Relaxed structures: V2MoFe

In V2MoFe, every Mo atom was replaced by Cr or W. Each began in the structure of V2MoFe, and the atoms and the lattice relaxed within its symmetry.

V2MoFe (Fm-3m), relaxed in PBEsol (our DFT code):
{"group": "Fm-3m", "cell": {"a": 5.866}, "sites": [["Fe", "4b", 0, 0, 0.5], ["Mo", "4a", 0, 0, 0], ["V", "8c", 0.25, 0.25, 0.25]]}

V2MoFe (Fm-3m), relaxed in BLYP (VASP):
{"group": "Fm-3m", "cell": {"a": 6.012}, "sites": [["Fe", "4b", 0, 0, 0.5], ["Mo", "4a", 0, 0, 0], ["V", "8c", 0.25, 0.25, 0.25]]}

V2MoFe (Fm-3m), relaxed in OFR2 (VASP):
{"group": "Fm-3m", "cell": {"a": 5.883}, "sites": [["Fe", "4b", 0, 0, 0.5], ["Mo", "4a", 0, 0, 0], ["V", "8c", 0.25, 0.25, 0.25]]}

V2MoFe (Fm-3m), relaxed in r2SCAN+rVV10 (VASP):
{"group": "Fm-3m", "cell": {"a": 5.895}, "sites": [["Fe", "4b", 0, 0, 0.5], ["Mo", "4a", 0, 0, 0], ["V", "8c", 0.25, 0.25, 0.25]]}

V2MoFe (Fm-3m), relaxed in HSE06 (our DFT code):
{"group": "Fm-3m", "cell": {"a": 5.881}, "sites": [["Fe", "4b", 0, 0, 0.5], ["Mo", "4a", 0, 0, 0], ["V", "8c", 0.25, 0.25, 0.25]]}

V2CrFe (Fm-3m), relaxed in PBEsol (our DFT code):
{"group": "Fm-3m", "cell": {"a": 5.696}, "sites": [["Cr", "4a", 0, 0, 0], ["Fe", "4b", 0, 0, 0.5], ["V", "8c", 0.25, 0.25, 0.25]]}

V2CrFe (Fm-3m), relaxed in BLYP (VASP):
{"group": "Fm-3m", "cell": {"a": 5.831}, "sites": [["Cr", "4a", 0, 0, 0], ["Fe", "4b", 0, 0, 0.5], ["V", "8c", 0.25, 0.25, 0.25]]}

V2CrFe (Fm-3m), relaxed in OFR2 (VASP):
{"group": "Fm-3m", "cell": {"a": 5.706}, "sites": [["Cr", "4a", 0, 0, 0], ["Fe", "4b", 0, 0, 0.5], ["V", "8c", 0.25, 0.25, 0.25]]}

V2CrFe (Fm-3m), relaxed in r2SCAN+rVV10 (VASP) (doubtful: a missing or small moment may come from starting with too little spin, or none):
{"group": "Fm-3m", "cell": {"a": 5.719}, "sites": [["Cr", "4a", 0, 0, 0], ["Fe", "4b", 0, 0, 0.5], ["V", "8c", 0.25, 0.25, 0.25]]}

V2CrFe (Fm-3m), relaxed in HSE06 (our DFT code):
{"group": "Fm-3m", "cell": {"a": 5.705}, "sites": [["Cr", "4a", 0, 0, 0], ["Fe", "4b", 0, 0, 0.5], ["V", "8c", 0.25, 0.25, 0.25]]}

V2WFe (Fm-3m), relaxed in PBEsol (our DFT code):
{"group": "Fm-3m", "cell": {"a": 5.89}, "sites": [["Fe", "4b", 0, 0, 0.5], ["V", "8c", 0.25, 0.25, 0.25], ["W", "4a", 0, 0, 0]]}

V2WFe (Fm-3m), relaxed in BLYP (VASP):
{"group": "Fm-3m", "cell": {"a": 6.033}, "sites": [["Fe", "4b", 0, 0, 0.5], ["V", "8c", 0.25, 0.25, 0.25], ["W", "4a", 0, 0, 0]]}

V2WFe (Fm-3m), relaxed in OFR2 (VASP):
{"group": "Fm-3m", "cell": {"a": 5.905}, "sites": [["Fe", "4b", 0, 0, 0.5], ["V", "8c", 0.25, 0.25, 0.25], ["W", "4a", 0, 0, 0]]}

V2WFe (Fm-3m), relaxed in r2SCAN+rVV10 (VASP):
{"group": "Fm-3m", "cell": {"a": 5.918}, "sites": [["Fe", "4b", 0, 0, 0.5], ["V", "8c", 0.25, 0.25, 0.25], ["W", "4a", 0, 0, 0]]}

V2WFe (Fm-3m), relaxed in HSE06 (our DFT code):
{"group": "Fm-3m", "cell": {"a": 5.911}, "sites": [["Fe", "4b", 0, 0, 0.5], ["V", "8c", 0.25, 0.25, 0.25], ["W", "4a", 0, 0, 0]]}

V2CrFe (Fm-3m), held on the lattice of V2MoFe, spin-polarized, relaxed in r2SCAN (our DFT code) (doubtful):
{"group": "Fm-3m", "cell": {"a": 5.903}, "sites": [["Cr", "4a", 0, 0, 0], ["Fe", "4b", 0, 0, 0.5], ["V", "8c", 0.25, 0.25, 0.25]]}

V2CrFe (Fm-3m), held on the lattice of V2MoFe, spin-polarized, relaxed in PBEsol (our DFT code):
{"group": "Fm-3m", "cell": {"a": 5.866}, "sites": [["Cr", "4a", 0, 0, 0], ["Fe", "4b", 0, 0, 0.5], ["V", "8c", 0.25, 0.25, 0.25]]}

V2CrFe (Fm-3m), held on the lattice of V2MoFe, spin-polarized, relaxed in BLYP (VASP):
{"group": "Fm-3m", "cell": {"a": 6.012}, "sites": [["Cr", "4a", 0, 0, 0], ["Fe", "4b", 0, 0, 0.5], ["V", "8c", 0.25, 0.25, 0.25]]}

V2CrFe (Fm-3m), held on the lattice of V2MoFe, spin-polarized, relaxed in OFR2 (VASP):
{"group": "Fm-3m", "cell": {"a": 5.883}, "sites": [["Cr", "4a", 0, 0, 0], ["Fe", "4b", 0, 0, 0.5], ["V", "8c", 0.25, 0.25, 0.25]]}

V2CrFe (Fm-3m), held on the lattice of V2MoFe, spin-polarized, relaxed in r2SCAN+rVV10 (VASP) (doubtful):
{"group": "Fm-3m", "cell": {"a": 5.896}, "sites": [["Cr", "4a", 0, 0, 0], ["Fe", "4b", 0, 0, 0.5], ["V", "8c", 0.25, 0.25, 0.25]]}
